Relaxed structures: TiNbCo4

Biaxial strain was applied to TiNbCo4 in the (010) plane. Positive strain is tensile. Indices refer to the conventional cell of the ordered crystal (Pmma). On the cubic axes of the simpler crystal in which Ti and Nb aren't told apart, (010) is of the type {110}. The atoms and the rest of the lattice relaxed, so that the only stress is the imposed one.

TiNbCo4 (Pmma), +0.8% biaxial strain in the (010) plane, spin-polarized, relaxed in PBEsol (Quantum ESPRESSO):
{"group": "Pmma", "cell": {"a": 4.705, "b": 4.64, "c": 6.655}, "sites": [["Co", "2b", 0, 0.5, 0], ["Co", "2c", 0, 0, 0.5], ["Co", "4k", 0.25, 0.2511, 0.7493], ["Nb", "2e", 0.25, 0, 0.1287], ["Ti", "2f", 0.25, 0.5, 0.3803]]}

TiNbCo4 (Pmma), +1.6% biaxial strain in the (010) plane, spin-polarized, relaxed in PBEsol (Quantum ESPRESSO) (doubtful):
{"group": "Pmma", "cell": {"a": 4.743, "b": 4.614, "c": 6.708}, "sites": [["Co", "2b", 0, 0.5, 0], ["Co", "2c", 0, 0, 0.5], ["Co", "4k", 0.25, 0.2509, 0.7493], ["Nb", "2e", 0.25, 0, 0.128], ["Ti", "2f", 0.25, 0.5, 0.3813]]}

TiNbCo4 (Pmma), +2.4% biaxial strain in the (010) plane, spin-polarized, relaxed in PBEsol (Quantum ESPRESSO) (doubtful):
{"group": "Pmma", "cell": {"a": 4.78, "b": 4.584, "c": 6.761}, "sites": [["Co", "2b", 0, 0.5, 0], ["Co", "2c", 0, 0, 0.5], ["Co", "4k", 0.25, 0.2508, 0.7493], ["Nb", "2e", 0.25, 0, 0.1271], ["Ti", "2f", 0.25, 0.5, 0.3824]]}

TiNbCo4 (Pmma), +2.4% biaxial strain in the (010) plane, other dimensions held, spin-polarized, relaxed in PBEsol (Quantum ESPRESSO):
{"group": "Pmma", "cell": {"a": 4.78, "b": 4.666, "c": 6.761}, "sites": [["Co", "2b", 0, 0.5, 0], ["Co", "2c", 0, 0, 0.5], ["Co", "4k", 0.25, 0.2506, 0.7496], ["Nb", "2e", 0.25, 0, 0.1274], ["Ti", "2f", 0.25, 0.5, 0.3809]]}
